Computed properties of Bi2H2ClI3 (P3m1)

Bi2H2ClI3 was built from Y2H2ClI3 (P3m1) by replacing Y by Bi.

Method
We optimised the atoms and lattice with plane-wave HSE06+D3 in VASP, keeping the symmetry. For comparison we relaxed it with r2SCAN+D3(BJ) (our DFT code).

Computing times, on virtual CPUs of a shared AMD EPYC server
Method | k-points | One run
HSE06+D3 (VASP) | 4×4×1 | not given
r2SCAN+D3(BJ) (our DFT code) | 7×7×2 | 50 s on 1 CPU
SCAN (GPAW) | 7×7×2 | not given
DD-PBE0 (VASP) | 4×4×1 | not given
One run is the wall time to compute the 8-atom cell from scratch, at fixed geometry with those k-points, plus any analysis of its bands, orbitals and charges, which differs between methods. One run of DD-PBE0 (VASP) leaves out the run for its permittivity. Semilocal runs correct the energies, forces and stresses of HSE06+D3 (VASP) for a coarse k-mesh, and a single run's time leaves them out.

A machine-learned potential finds that this structure, once disturbed, distorts and gains at least 60 meV per atom. Spin-orbit coupling is left out of the properties listed below, though the crystal holds Bi and I. The formation energy's elemental references include the I2 molecule. HSE06+D3 (VASP): In tests on layered crystals, this functional mostly had a layer's own lattice within 1%, but put the layers 2 to 3% too far apart. The HSE06+D3 k-mesh is coarse, which can put its gap about 0.05 eV off.

Structure
{"space_group": "P3m1 (No. 156)", "abc_angstrom": [4.009, 4.009, 15.309], "angles": [90, 90, 120], "sites": [["H", "1b", 0.3333, 0.6667, 0.4824], ["H", "1c", 0.6667, 0.3333, 0.0045], ["Cl", "1c", 0.6667, 0.3333, 0.3659], ["Bi", "1a", 0, 0, 0.0054], ["Bi", "1a", 0, 0, 0.4819], ["I", "1b", 0.3333, 0.6667, 0.1489], ["I", "1b", 0.3333, 0.6667, 0.8603], ["I", "1c", 0.6667, 0.3333, 0.6253]]}

Properties
Property | HSE06+D3 | r2SCAN+D3(BJ)
Band gap (eV) | 1.51 | 1.21
Formation energy (eV/atom) | n/a | −0.375
Volume per atom (Å³) | 26.64 | 26.34
Harmonic-mean electron mass (m_e) | n/a | 0.380

In HSE06+D3 the gap is indirect; the valence edge is mainly H s and Bi s. Local-orbital LDA in the program CP2K disagrees on the band gap, giving 0.00 eV. LDA in the program GPAW disagrees on the band gap, giving 0.63 eV.

Stability
At 0 K, HSE06+D3 finds it unstable, with imaginary vibration at the zone centre (down to 147i cm⁻¹).